Computed properties of HfTi2GeC4 (P3m1)

HfTi2GeC4 was derived from HfTi2SiC4 (P3m1; itself made from SiC by substitution) by replacing Si by Ge.

VASP relaxed the cell in r2SCAN, with PBE PAW potentials (C, Ti_sv, Ge_d, Hf_pv), a 520 eV cutoff, Gaussian smearing of 0.02 eV. That geometry also served for the hybrid HSE06 (VASP).

Computing times, on virtual CPUs of a shared Intel Xeon server
Method | k-points | One run
r2SCAN (VASP) | 8×8×2 | not given
GLLB-SC (GPAW) | 8×8×2 | 69 s on 2 CPUs
r2SCAN50 (VASP) | 5×5×1 | not given
HSE06 (VASP) | 5×5×1 | not given
One run is the wall time to compute the 8-atom cell from scratch, at fixed geometry with those k-points, plus any analysis of its bands, orbitals and charges, which differs between methods.

The formation energy's elemental references include diamond-cubic C. A mobility here is the drift mobility that phonons alone allow, with no impurities, defects or alloy disorder; a Hall mobility can be 0.6 to 2 times that. It is from the Boltzmann equation at the r2SCAN geometry, with bands fitted to a separate HSE06 run and spin–orbit coupling added. The phonons and couplings are PBEsol's, as the program for them takes no meta-GGA. The phonons are adjusted to match the speeds of sound and zone-centre vibrations of r2SCAN (VASP), and PBEsol's permittivity is lowered by a rule tuned to measured ones. In tests with r2SCAN the mobility was 0.7 to 1.2 times the highest measured one for the purest crystals (Si, Ge, GaAs and InP). Across 33 crystals this ratio was typically 1.3, as it was with PBEsol, and between 0.8 and 5 in four cases out of five. A change of under about 10% can be numerical. For electrons, two kinds of valley lie so close in energy that HSE06's usual error could change the mobility greatly.

data_HfTi2GeC4
_symmetry_space_group_name_H-M 'P3m1'
_symmetry_Int_Tables_number 156
_cell_length_a 3.414
_cell_length_b 3.414
_cell_length_c 10.674
_cell_angle_alpha 90
_cell_angle_beta 90
_cell_angle_gamma 120
loop_
_atom_site_label
_atom_site_fract_x
_atom_site_fract_y
_atom_site_fract_z
C1 0.6667 0.3333 0.7437
C2 0.3333 0.6667 0.261
C3 0 0 0.5006
C4 0 0 0.9834
Ge1 0.3333 0.6667 0.4455
Ti1 0.6667 0.3333 0.9319
Ti2 0 0 0.6957
Hf1 0 0 0.1902

At 0 K, r2SCAN finds no imaginary vibration at the zone centre.

Property | Method and value
Band gap (eV) | r2SCAN gives 1.04, HSE06 gives 1.50
Formation energy (eV/atom) | r2SCAN gives −0.216
Volume per atom (Å³) | r2SCAN gives 13.47
Electron mobility at 300 K (mean over directions), in cm²/(V s) | r2SCAN gives 217

In r2SCAN the gap is indirect; the conduction edge is mainly Ti d. r2SCAN50 typically makes a semiconductor's gap 2.2 eV too wide. The hybrid r2SCAN50 in the program VASP disagrees on the band gap, giving 3.88 eV. PBEsol in the program Quantum ESPRESSO disagrees on the formation energy, giving −0.030 eV/atom.